Relaxed structures: YbPdPb

The amount of Au in YbPdPb was varied, by putting it in place of one Pd atom (next to 3 Pb and 6 Yb) in cells of 54, 27 and 18 atoms. In each cell the atoms and the lattice relaxed.

YbPdPb (P-62m), relaxed in HSE12s:
{"group": "P-62m", "cell": {"a": 7.993, "c": 3.872}, "sites": [["Pb", "3g", 0, 0.2663, 0.5], ["Pd", "1a", 0, 0, 0], ["Pd", "2d", "1/3", "2/3", 0.5], ["Yb", "3f", 0, 0.5987, 0]]}

Au substituting for Pd (next to 3 Pb and 6 Yb) in YbPdPb (P-62m), 5.56% Au, relaxed in r2SCAN:
{"group": "R3", "cell": {"a": 13.649, "c": 22.876}, "sites": [["Au", "3a", 0, 0, 0.2507], ["Pb", "9b", 0.0834, 0.5101, 0.9172], ["Pb", "9b", 0.0897, 0.2425, 0.9171], ["Pb", "9b", 0.0901, 0.2424, 0.0844], ["Pb", "9b", 0.0901, 0.243, 0.4165], ["Pb", "9b", 0.0901, 0.5139, 0.2504], ["Pb", "9b", 0.0904, 0.2428, 0.7505], ["Pd", "3a", 0, 0, 0.0845], ["Pd", "3a", 0, 0, 0.4157], ["Pd", "3a", 0, 0, 0.5839], ["Pd", "3a", 0, 0, 0.7509], ["Pd", "3a", 0, 0, 0.9172], ["Pd", "9b", 0, 0.6666, 0.084], ["Pd", "9b", 0.0007, 0.6667, 0.5838], ["Pd", "9b", 0.0007, 0.3336, 0.4999], ["Pd", "9b", 0.0012, 0.3343, 0.6676], ["Yb", "9b", 0.1983, 0.7348, 0.0007], ["Yb", "9b", 0.1983, 0.1319, 0.4999], ["Yb", "9b", 0.1987, 0.7346, 0.8338], ["Yb", "9b", 0.1988, 0.132, 0.6676], ["Yb", "9b", 0.2, 0.1327, 0.0008], ["Yb", "9b", 0.2004, 0.7344, 0.5006]]}

Au substituting for Pd (next to 3 Pb and 6 Yb) in YbPdPb (P-62m), 5.56% Au, relaxed in PBEsol:
{"group": "R3", "cell": {"a": 13.514, "c": 22.692}, "sites": [["Au", "3a", 0, 0, 0.9178], ["Pb", "9b", 0.0831, 0.5093, 0.5841], ["Pb", "9b", 0.0892, 0.2429, 0.584], ["Pb", "9b", 0.0896, 0.5129, 0.9174], ["Pb", "9b", 0.0896, 0.2429, 0.7513], ["Pb", "9b", 0.0897, 0.2435, 0.0833], ["Pb", "9b", 0.0899, 0.2433, 0.4174], ["Pd", "3a", 0, 0, 0.0827], ["Pd", "3a", 0, 0, 0.2508], ["Pd", "3a", 0, 0, 0.418], ["Pd", "3a", 0, 0, 0.5838], ["Pd", "3a", 0, 0, 0.7517], ["Pd", "9b", 0.0001, 0.6667, 0.0842], ["Pd", "9b", 0.0008, 0.6669, 0.2508], ["Pd", "9b", 0.0009, 0.3336, 0.1668], ["Pd", "9b", 0.0014, 0.3344, 0.3345], ["Yb", "9b", 0.1975, 0.7335, 0.6675], ["Yb", "9b", 0.1976, 0.1325, 0.1668], ["Yb", "9b", 0.1979, 0.7332, 0.5008], ["Yb", "9b", 0.1981, 0.1327, 0.3344], ["Yb", "9b", 0.199, 0.1332, 0.6677], ["Yb", "9b", 0.1996, 0.7331, 0.1674]]}

Au substituting for Pd (next to 3 Pb and 6 Yb) in YbPdPb (P-62m), 11.1% Au, relaxed in r2SCAN:
{"group": "R3", "cell": {"a": 13.628, "c": 11.526}, "sites": [["Au", "3a", 0, 0, 0.5015], ["Pb", "9b", 0.1766, 0.4168, 0.1668], ["Pb", "9b", 0.1799, 0.4238, 0.4988], ["Pb", "9b", 0.1805, 0.4238, 0.8342], ["Pd", "3a", 0, 0, 0.1681], ["Pd", "3a", 0, 0, 0.8309], ["Pd", "9b", 0.0008, 0.6667, 0.5001], ["Pd", "9b", 0.0013, 0.3342, 0.6666], ["Yb", "9b", 0.0658, 0.8682, 0.9991], ["Yb", "9b", 0.0666, 0.8658, 0.3338], ["Yb", "9b", 0.0679, 0.8647, 0.6671]]}

Au substituting for Pd (next to 3 Pb and 6 Yb) in YbPdPb (P-62m), 11.1% Au, relaxed in PBEsol:
{"group": "R3", "cell": {"a": 13.504, "c": 11.415}, "sites": [["Au", "3a", 0, 0, 0.5017], ["Pb", "9b", 0.176, 0.4166, 0.1667], ["Pb", "9b", 0.179, 0.4234, 0.4986], ["Pb", "9b", 0.1795, 0.4232, 0.8345], ["Pd", "3a", 0, 0, 0.1683], ["Pd", "3a", 0, 0, 0.8306], ["Pd", "9b", 0, 0.6674, 0.8335], ["Pd", "9b", 0.0015, 0.3343, 0.6666], ["Yb", "9b", 0.0645, 0.8677, 0.9992], ["Yb", "9b", 0.0654, 0.8652, 0.3338], ["Yb", "9b", 0.0666, 0.864, 0.667]]}

Au substituting for Pd (next to 3 Pb and 6 Yb) in YbPdPb (P-62m), 16.7% Au, relaxed in r2SCAN (doubtful):
{"group": "P-6", "cell": {"a": 7.904, "c": 7.639}, "sites": [["Au", "1d", "1/3", "2/3", 0.5], ["Pb", "3j", 0.0011, 0.2724, 0], ["Pb", "3k", 0.2693, 0.0088, 0.5], ["Pd", "1c", "1/3", "2/3", 0], ["Pd", "1e", "2/3", "1/3", 0], ["Pd", "1f", "2/3", "1/3", 0.5], ["Pd", "2g", 0, 0, 0.2452], ["Yb", "6l", 0.3998, 0.3983, 0.2479]]}

Au substituting for Pd (next to 3 Pb and 6 Yb) in YbPdPb (P-62m), 16.7% Au, relaxed in PBEsol:
{"group": "P-6", "cell": {"a": 7.834, "c": 7.559}, "sites": [["Au", "1f", "2/3", "1/3", 0.5], ["Pb", "3j", 0.2714, 0.2703, 0], ["Pb", "3k", 0.0085, 0.7403, 0.5], ["Pd", "1c", "1/3", "2/3", 0], ["Pd", "1d", "1/3", "2/3", 0.5], ["Pd", "1e", "2/3", "1/3", 0], ["Pd", "2g", 0, 0, 0.2451], ["Yb", "6l", 0.0016, 0.4016, 0.248]]}

Au substituting for Pd (next to 3 Pb and 6 Yb) in YbPdPb (P-62m), 16.7% Au, relaxed in HSE12s:
{"group": "P-6", "cell": {"a": 8.016, "c": 7.799}, "sites": [["Au", "1d", "1/3", "2/3", 0.5], ["Pb", "3j", 0.003, 0.2684, 0], ["Pb", "3k", 0.2663, 0.0074, 0.5], ["Pd", "1c", "1/3", "2/3", 0], ["Pd", "1e", "2/3", "1/3", 0], ["Pd", "1f", "2/3", "1/3", 0.5], ["Pd", "2g", 0, 0, 0.2472], ["Yb", "6l", 0.4028, 0.3986, 0.2481]]}
